Relaxed structures: Sc3Ti5N8

One point defect at a time was put into Sc3Ti5N8: N vacancy (next to 3 Sc and 3 Ti); Ti-on-Sc antisite. The perfect cell has 32 atoms. Its lattice was held, and the atoms relaxed.

Sc3Ti5N8 (R-3m), relaxed in r2SCAN+rVV10:
{"group": "R-3m", "cell": {"a": 6.091, "c": 14.978}, "sites": [["N", "6c", 0, 0, 0.2546], ["N", "18h", 0.0057, 0.5029, 0.2529], ["Sc", "9d", 0, 0.5, 0.5], ["Ti", "3a", 0, 0, 0], ["Ti", "3b", 0, 0, 0.5], ["Ti", "9e", 0, 0.5, 0]]}

A neutral N vacancy (next to 3 Sc and 3 Ti) in Sc3Ti5N8 (R-3m), 32-atom cell, relaxed in r2SCAN:
{"group": "R3m", "cell": {"a": 6.103, "c": 30.012}, "sites": [["N", "3a", 0, 0, 0.3734], ["N", "3a", 0, 0, 0.6273], ["N", "3a", 0, 0, 0.873], ["N", "9b", 0.0052, 0.5026, 0.3734], ["N", "9b", 0.0076, 0.5038, 0.8733], ["N", "9b", 0.1693, 0.3386, 0.4598], ["N", "9b", 0.1699, 0.3398, 0.9598], ["Sc", "9b", 0.001, 0.5005, 0.2503], ["Sc", "9b", 0.1693, 0.3386, 0.0824], ["Ti", "3a", 0, 0, 0.0006], ["Ti", "3a", 0, 0, 0.2486], ["Ti", "3a", 0, 0, 0.4993], ["Ti", "3a", 0, 0, 0.751], ["Ti", "9b", 0.0129, 0.5064, 0.5009], ["Ti", "9b", 0.1671, 0.3341, 0.3334]]}

A neutral N vacancy (next to 3 Sc and 3 Ti) in Sc3Ti5N8 (R-3m), 32-atom cell, relaxed in PBEsol:
{"group": "R3m", "cell": {"a": 6.06, "c": 29.806}, "sites": [["N", "3a", 0, 0, 0.3735], ["N", "3a", 0, 0, 0.6274], ["N", "3a", 0, 0, 0.8729], ["N", "9b", 0.0052, 0.5026, 0.3734], ["N", "9b", 0.0076, 0.5038, 0.8732], ["N", "9b", 0.1693, 0.3387, 0.4597], ["N", "9b", 0.17, 0.34, 0.9598], ["Sc", "9b", 0.0011, 0.5005, 0.2503], ["Sc", "9b", 0.1693, 0.3386, 0.0823], ["Ti", "3a", 0, 0, 0.0006], ["Ti", "3a", 0, 0, 0.2486], ["Ti", "3a", 0, 0, 0.4993], ["Ti", "3a", 0, 0, 0.7509], ["Ti", "9b", 0.0132, 0.5066, 0.501], ["Ti", "9b", 0.167, 0.3341, 0.3334]]}

A neutral N vacancy (next to 3 Sc and 3 Ti) in Sc3Ti5N8 (R-3m), 32-atom cell, relaxed in r2SCAN+rVV10:
{"group": "R3m", "cell": {"a": 6.091, "c": 29.956}, "sites": [["N", "3a", 0, 0, 0.127], ["N", "3a", 0, 0, 0.3727], ["N", "3a", 0, 0, 0.6266], ["N", "9b", 0.0052, 0.5026, 0.8736], ["N", "9b", 0.0065, 0.5033, 0.3736], ["N", "9b", 0.1693, 0.3386, 0.96], ["N", "9b", 0.1704, 0.3408, 0.4601], ["Sc", "9b", 0.005, 0.5025, 0.2509], ["Sc", "9b", 0.1672, 0.3343, 0.0831], ["Ti", "3a", 0, 0, 0.2491], ["Ti", "3a", 0, 0, 0.5006], ["Ti", "3a", 0, 0, 0.7513], ["Ti", "3a", 0, 0, 0.9994], ["Ti", "9b", 0.0007, 0.5004, 0.9999], ["Ti", "9b", 0.1729, 0.3458, 0.8325]]}

A neutral Ti-on-Sc antisite in Sc3Ti5N8 (R-3m), 32-atom cell, relaxed in r2SCAN:
{"group": "C2/m", "cell": {"a": 10.571, "b": 6.103, "c": 10.606, "beta": 109.4}, "sites": [["N", "4i", 0.1206, 0, 0.8712], ["N", "4i", 0.1207, 0, 0.3699], ["N", "4i", 0.1207, 0.5, 0.8713], ["N", "4i", 0.1229, 0.5, 0.3673], ["N", "8j", 0.1225, 0.2495, 0.1263], ["N", "8j", 0.1254, 0.2452, 0.6302], ["Sc", "2d", 0, 0.5, 0.5], ["Sc", "4e", 0.25, 0.25, 0], ["Sc", "4f", 0.25, 0.25, 0.5], ["Ti", "2a", 0, 0, 0], ["Ti", "2b", 0, 0.5, 0], ["Ti", "2c", 0, 0, 0.5], ["Ti", "4i", 0.2488, 0, 0.2487], ["Ti", "4i", 0.2498, 0.5, 0.2483], ["Ti", "8j", 0.0002, 0.2488, 0.2484]]}

A neutral Ti-on-Sc antisite in Sc3Ti5N8 (R-3m), 32-atom cell, relaxed in PBEsol:
{"group": "C2/m", "cell": {"a": 10.496, "b": 6.06, "c": 10.533, "beta": 109.4}, "sites": [["N", "4i", 0.1205, 0, 0.8713], ["N", "4i", 0.1206, 0, 0.3699], ["N", "4i", 0.1207, 0.5, 0.8713], ["N", "4i", 0.1229, 0.5, 0.3671], ["N", "8j", 0.1225, 0.2495, 0.1262], ["N", "8j", 0.1255, 0.2451, 0.6303], ["Sc", "2d", 0, 0.5, 0.5], ["Sc", "4e", 0.25, 0.25, 0], ["Sc", "4f", 0.25, 0.25, 0.5], ["Ti", "2a", 0, 0, 0], ["Ti", "2b", 0, 0.5, 0], ["Ti", "2c", 0, 0, 0.5], ["Ti", "4i", 0.249, 0, 0.2487], ["Ti", "4i", 0.2497, 0.5, 0.248], ["Ti", "8j", 0.0001, 0.2489, 0.2485]]}

A neutral Ti-on-Sc antisite in Sc3Ti5N8 (R-3m), 32-atom cell, relaxed in r2SCAN+rVV10:
{"group": "C2/m", "cell": {"a": 10.551, "b": 6.091, "c": 10.587, "beta": 109.4}, "sites": [["N", "4i", 0.1206, 0, 0.8712], ["N", "4i", 0.1207, 0, 0.37], ["N", "4i", 0.1208, 0.5, 0.8713], ["N", "4i", 0.1229, 0.5, 0.3673], ["N", "8j", 0.1226, 0.2495, 0.1263], ["N", "8j", 0.1254, 0.2452, 0.6302], ["Sc", "2d", 0, 0.5, 0.5], ["Sc", "4e", 0.25, 0.25, 0], ["Sc", "4f", 0.25, 0.25, 0.5], ["Ti", "2a", 0, 0, 0], ["Ti", "2b", 0, 0.5, 0], ["Ti", "2c", 0, 0, 0.5], ["Ti", "4i", 0.2489, 0, 0.2487], ["Ti", "4i", 0.2498, 0.5, 0.2482], ["Ti", "8j", 0.0002, 0.2488, 0.2484]]}
